Relaxed structures: LiF

In LiF, a fraction x of the F atoms was replaced by Cl. Every composition used one cell of 8 atoms with 4 of these sites, and the atoms and the lattice relaxed.

Li4ClF3 (Pm-3m), unstable to distortion according to a learned potential, relaxed in PBE (VASP):
{"group": "Pm-3m", "cell": {"a": 4.439}, "sites": [["Cl", "1b", 0.5, 0.5, 0.5], ["F", "3d", 0, 0, 0.5], ["Li", "1a", 0, 0, 0], ["Li", "3c", 0, 0.5, 0.5]]}

Li2ClF (P4/mmm), relaxed in PBE (VASP):
{"group": "P4/mmm", "cell": {"a": 3.374, "c": 4.64}, "sites": [["Cl", "1b", 0, 0, 0.5], ["F", "1c", 0.5, 0.5, 0], ["Li", "1a", 0, 0, 0], ["Li", "1d", 0.5, 0.5, 0.5]]}

Li4Cl3F (Pm-3m), unstable to distortion according to a learned potential, relaxed in PBE (VASP):
{"group": "Pm-3m", "cell": {"a": 4.955}, "sites": [["Cl", "3c", 0, 0.5, 0.5], ["F", "1a", 0, 0, 0], ["Li", "1b", 0.5, 0.5, 0.5], ["Li", "3d", 0, 0, 0.5]]}
